Computed properties of LiScCr2O4 (Pmmm)

This crystal was modelled from NaScFe2O4 (P4/mmm; itself made from SrFeO2 by substitution) by replacing Na by Li, then replacing Fe by Mn, then replacing Mn by Cr.

Method
The geometry is from PBE (VASP, 520 eV cutoff) under symmetry constraints. Values from the machine-learned potential PET-OMat-S follow a separate relaxation.

Computing times, on virtual CPUs of a shared server
Method | k-points | One run
PBE (VASP) | 8×5×4 | 2.4 min on 12 CPUs
PET-OMat-S | n/a | under 1 s on 1 CPU
One run is the wall time to compute the 16-atom cell from scratch, at fixed geometry with those k-points, plus any analysis of its bands, orbitals and charges, which differs between methods.

A machine-learned potential finds that this structure, once disturbed, distorts and gains at least 150 meV per atom. The relaxed crystal lies within 0.1 Å of the higher symmetry P4/mmm. In a test of crystals so near a higher symmetry, about one in twenty had stopped over 1 meV per atom short of its minimum. The density of states is a broadened average over interpolated bands, and can be 20% or more from the value at the Fermi level itself. PBE often misses the gap of magnetic compounds like this one. Bulk LiScCr2O4 was computed with one antiparallel order, which can lower its symmetry. At its relaxed geometry under PBE, the parallel order ends about 140 meV per magnetic atom higher, and no other order was tried.

Structure
data_LiScCr2O4
_symmetry_space_group_name_H-M 'Pmmm'
_symmetry_Int_Tables_number 47
_cell_length_a 3.793
_cell_length_b 5.904
_cell_length_c 7.594
_cell_angle_alpha 90
_cell_angle_beta 90
_cell_angle_gamma 90
loop_
_atom_site_label
_atom_site_fract_x
_atom_site_fract_y
_atom_site_fract_z
O1 0.5 0.2293 0
O2 0 0.24 0.25
Li1 0.5 0.5 0.2499
Sc1 0.5 0 0.25
Cr1 0 0.2501 0
O3 0.5 0.2292 0.5
Cr2 0 0.2502 0.5

Properties
Property | Method and value
Formation energy (eV/atom) | PBE gives −2.024
Volume per atom (Å³) | PBE gives 10.63, PET-OMat-S gives 11.88
Density of states within 0.4 eV of E_F (states/eV per atom) | PBE gives 0.42

It has no band gap in PBE, and the states at the Fermi level are mainly Cr d.

Stability
At 0 K, PET-OMat-S finds it unstable, with imaginary vibration at the zone centre (down to 160i cm⁻¹).